Tetragonal Ti2MoAl from first principles

This crystal was modelled from V2MoAl (P42/mmc) by replacing V by Ti.

PBEsol: plane-wave DFT (our DFT code), gave the structure
HSE06: hybrid DFT (our DFT code), relaxed for itself
PET-OMAD-S: machine-learned potential, relaxed for itself
r2SCAN: meta-GGA DFT (our DFT code), relaxed for itself

Computing times, on virtual CPUs of a shared AMD EPYC server
Method | k-points | One run
PBEsol (our DFT code) | 8×8×8 | 35 s on 1 CPU
r2SCAN (our DFT code) | 8×8×8 | 56 s on 1 CPU
SCAN+rVV10 (VASP) | 8×8×8 | not given
HSEsol (our DFT code) | 7×7×7 | 36 s on 6 CPUs
HSE06 (our DFT code) | 7×7×7 | 44 s on 6 CPUs
PET-OMAD-S | n/a | under 1 s on 1 CPU
PBEsol+DMFT (w2dynamics) | 8×8×8 | not given
One run is the wall time to compute the 8-atom cell from scratch, at fixed geometry with those k-points, plus any analysis of its bands, orbitals and charges, which differs between methods. DMFT's k-points and times are for primitive cells, which can have fewer atoms, and one run covers its bands and all the iterations of its loop.

HSE06 tends to make a metal's bands too wide and its moments too large, so a GGA is often nearer to measurement. The density of states is a broadened average over interpolated bands, and can be 20% or more from the value at the Fermi level itself.

The crystal is tetragonal (P42/mmc). Its primitive cell in fractional coordinates:
a, b, c = 4.989, 4.989, 5.007 Å; α, β, γ = 90°, 90°, 90°
Al 0 0.5 0
Al 0.5 0 0.5
Ti 0.2515 0 0
Ti 0.7485 0 0
Ti 0 0.2515 0.5
Ti 0 0.7485 0.5
Mo 0.5 0.5 0.25
Mo 0.5 0.5 0.75

Formation energy (eV/atom): PBEsol gives −0.215, HSE06 gives −0.167, PET-OMAD-S gives −0.237, r2SCAN gives −0.223
Volume per atom (Å³): PBEsol gives 15.57, HSE06 gives 15.83, PET-OMAD-S gives 15.48, r2SCAN gives 15.93
Bulk modulus (GPa): PBEsol gives 154, PET-OMAD-S gives 140
Density of states at E_F (states/eV per atom): PBEsol gives 1.39, HSE06 gives 1.03, r2SCAN gives 1.33
Shear modulus (GPa): PBEsol gives 42, PET-OMAD-S gives 60
Debye temperature from elasticity (K): PBEsol gives 360, PET-OMAD-S gives 428

It has no band gap in PBEsol, and the states at the Fermi level are mainly Ti d and Mo d. It has none in HSEsol or HSE06 either. Dynamical mean-field theory (PBEsol+DMFT in w2dynamics; U = 3.2 eV and J = 0.53 eV on Mo d; U = 3.7 eV and J = 0.57 eV on Ti d) describes the paramagnet at 600 K. Such results depend on U and J. The paramagnet is a Fermi liquid. It has a mass enhancement of 1.2 and no large unscreened d moment.

At 0 K, PBEsol finds an imaginary vibration in a supercell of 216 atoms, which may only come from too few k-points, though PBEsol in the program Quantum ESPRESSO finds no imaginary vibration at the zone centre.